Computed properties of InSbSe2Te (P3m1)

The starting structure is that of In2Se3 (C2/m), with 1/2 of the In replaced by Sb and 1/3 of the Se replaced by Te in one ordered arrangement.

How was it computed?
We optimised the atoms and lattice with plane-wave r2SCAN+D3(BJ) in VASP, keeping the symmetry. For comparison we relaxed it with the hybrid HSE06+D3(BJ) (VASP) and rev-vdW-DF2 (VASP).

Computing times, on virtual CPUs of a shared Intel Xeon server
Method | k-points | One run
r2SCAN+D3(BJ) (VASP) | 11×11×4 | 2.8 min on 1 CPU
rev-vdW-DF2 (VASP) | 11×11×4 | 2.3 min on 1 CPU
r2SCAN+rVV10 (VASP) | 11×11×4 | 3 min on 2 CPUs
HSE12 (VASP) | 6×6×2 | 8.5 min on 4 CPUs
HSE06+D3(BJ) (VASP) | 10×10×4 | 10 min on 16 CPUs
RPA@r2SCAN (VASP) | n/a | 62 min on 16 CPUs
One run is the wall time to compute the 5-atom cell from scratch, at fixed geometry with those k-points, plus any analysis of its bands, orbitals and charges, which differs between methods. HSE06+D3(BJ) (VASP) takes its exact exchange from every second k-point along each axis. The RPA's time for a cell covers about twenty starts of its program, on the primitive cell and several k-meshes, which count as one run.

Spin-orbit coupling is left out of the properties listed below, though the crystal holds Sb and Te. HSE06+D3(BJ) (VASP): In tests on layered crystals, this functional made a layer's own lattice about 1% too small, and put the layers about 3% too close. The density of states is a broadened average over interpolated bands, and can be 20% or more from the value at the Fermi level itself.

Where are the atoms?
The crystal is trigonal (P3m1). Its primitive cell in POSCAR format:
InSbSe2Te
1.0
3.5209 -2.0328 0.0052
3.5209 2.0328 0.0052
-0.0146 0 9.8115
Se In Sb Te
2 1 1 1
Direct
0 0 0.0154
0.6667 0.6667 0.327
0.3333 0.3333 0.1923
0.6667 0.6667 0.8225
0.3333 0.3333 0.6428

What does the calculation predict?
Property | r2SCAN+D3(BJ) | HSE06+D3(BJ) | rev-vdW-DF2
Band gap (eV) | 0.21 | 0.22 | 0.00
Formation energy (eV/atom) | −0.432 | −0.412 | −0.337
Volume per atom (Å³) | 28.09 | 26.37 | 28.33
Bulk modulus (GPa) | 35 | n/a | 33
Density of states at E_F (states/eV per atom) | n/a | n/a | 0.05
Shear modulus (GPa) | 17 | n/a | 15

The hybrid HSE12 in the program VASP disagrees on the band gap, giving 0.62 eV.

What is known of its stability?
At 0 K, rev-vdW-DF2 finds no imaginary vibration at the zone centre. The RPA's numerical error is about 5 meV per atom in a crystal with a clear gap and 15 in one without, or at times three times that, so it doesn't resolve smaller differences. In RPA@r2SCAN (VASP), at the r2SCAN+D3(BJ) geometry, this crystal's formation energy from the elements is −0.394 eV/atom.